Relaxed structures: CuSbAs2

In CuSbAs2, every Cu atom was replaced by Li, Ag or Au. Each began in the structure of CuSbAs2, and the atoms and the lattice relaxed within its symmetry.

CuSbAs2 (I-42d), relaxed in HSE06:
{"group": "I-42d", "cell": {"a": 5.785, "c": 11.612}, "sites": [["As", "8d", 0.214, 0.75, 0.125], ["Cu", "4a", 0, 0, 0], ["Sb", "4b", 0, 0, 0.5]]}

CuSbAs2 (I-42d), relaxed in HISS:
{"group": "I-42d", "cell": {"a": 5.763, "c": 11.526}, "sites": [["As", "8d", 0.2174, 0.75, 0.125], ["Cu", "4a", 0, 0, 0], ["Sb", "4b", 0, 0, 0.5]]}

LiSbAs2 (I-42d), relaxed in PBEsol:
{"group": "I-42d", "cell": {"a": 6.048, "c": 11.316}, "sites": [["As", "8d", 0.2399, 0.75, 0.125], ["Li", "4a", 0, 0, 0], ["Sb", "4b", 0, 0, 0.5]]}

LiSbAs2 (I-42d), relaxed in HSE06:
{"group": "I-42d", "cell": {"a": 6.092, "c": 11.325}, "sites": [["As", "8d", 0.2452, 0.75, 0.125], ["Li", "4a", 0, 0, 0], ["Sb", "4b", 0, 0, 0.5]]}

LiSbAs2 (I-42d), relaxed in HISS:
{"group": "I-42d", "cell": {"a": 6.082, "c": 11.226}, "sites": [["As", "8d", 0.2482, 0.75, 0.125], ["Li", "4a", 0, 0, 0], ["Sb", "4b", 0, 0, 0.5]]}

AgSbAs2 (I-42d), relaxed in PBEsol:
{"group": "I-42d", "cell": {"a": 6.014, "c": 11.853}, "sites": [["Ag", "4a", 0, 0, 0], ["As", "8d", 0.2343, 0.75, 0.125], ["Sb", "4b", 0, 0, 0.5]]}

AgSbAs2 (I-42d), relaxed in HSE06:
{"group": "I-42d", "cell": {"a": 6.101, "c": 11.771}, "sites": [["Ag", "4a", 0, 0, 0], ["As", "8d", 0.2455, 0.75, 0.125], ["Sb", "4b", 0, 0, 0.5]]}

AgSbAs2 (I-42d), relaxed in HISS:
{"group": "I-42d", "cell": {"a": 6.087, "c": 11.657}, "sites": [["Ag", "4a", 0, 0, 0], ["As", "8d", 0.2489, 0.75, 0.125], ["Sb", "4b", 0, 0, 0.5]]}

AuSbAs2 (I-42d), relaxed in PBEsol:
{"group": "I-42d", "cell": {"a": 5.976, "c": 11.977}, "sites": [["As", "8d", 0.2242, 0.75, 0.125], ["Au", "4a", 0, 0, 0], ["Sb", "4b", 0, 0, 0.5]]}

AuSbAs2 (I-42d), relaxed in HSE06:
{"group": "I-42d", "cell": {"a": 6.01, "c": 11.921}, "sites": [["As", "8d", 0.2319, 0.75, 0.125], ["Au", "4a", 0, 0, 0], ["Sb", "4b", 0, 0, 0.5]]}

AuSbAs2 (I-42d), relaxed in HISS:
{"group": "I-42d", "cell": {"a": 5.977, "c": 11.827}, "sites": [["As", "8d", 0.235, 0.75, 0.125], ["Au", "4a", 0, 0, 0], ["Sb", "4b", 0, 0, 0.5]]}
